Computed properties of CdCu5O6 (P3m1)

CdCu5O6 was derived from MgZn5O6 (P3m1; itself made from ZnO by substitution) by replacing Zn by Cu, then replacing Mg by Cd.

Method
Structure relaxed by PBE in the program VASP. Relaxed separately: the machine-learned potential MACE-MPA-0.

Computing times, on virtual CPUs of a shared server
Method | k-points | One run
PBE (VASP) | 11×11×2 | 4 min on 8 CPUs
MACE-MPA-0 | n/a | under 1 s on 1 CPU
One run is the wall time to compute the 12-atom cell from scratch, at fixed geometry with those k-points, plus any analysis of its bands, orbitals and charges, which differs between methods.

The density of states is a broadened average over interpolated bands, and can be 20% or more from the value at the Fermi level itself. PBE often misses the gap of magnetic compounds like this one. The spins were started parallel, and another order may lie lower. The k-mesh alone can make changes of about 3% in the density of states, so its trend here is hardly resolved.

Structure
The crystal is trigonal (P3m1). Its primitive cell in extended XYZ format, in Å:
12
Lattice="3.2383 0 0 -1.6192 2.8045 0 0 0 16.4528" pbc="T T T"
O 1.619 0.935 4.482
O 0 1.87 1.852
O 1.619 0.935 10.454
O 0 1.87 7.833
O 1.619 0.935 15.696
O 0 1.87 13.065
Cd 0 1.87 5.609
Cu 1.619 0.935 2.553
Cu 0 1.87 16.358
Cu 1.619 0.935 8.481
Cu 1.619 0.935 13.738
Cu 0 1.87 11.11

Stability
At 0 K, MACE-MPA-0 finds no imaginary vibration in a supercell of 48 atoms.

Properties
Property | PBE | MACE-MPA-0
Formation energy (eV/atom) | −0.486 | −0.625
Spin moment per atom (μB) | 0.16 | n/a
Volume per atom (Å³) | 12.45 | 12.36
Bulk modulus (GPa) | n/a | 116
Density of states within 0.4 eV of E_F (states/eV per atom) | 0.98 | n/a

It has no band gap in PBE, and the states at the Fermi level are mainly Cu d and O p. PBE in the program GPAW has no result, as it didn't converge within the allowed steps.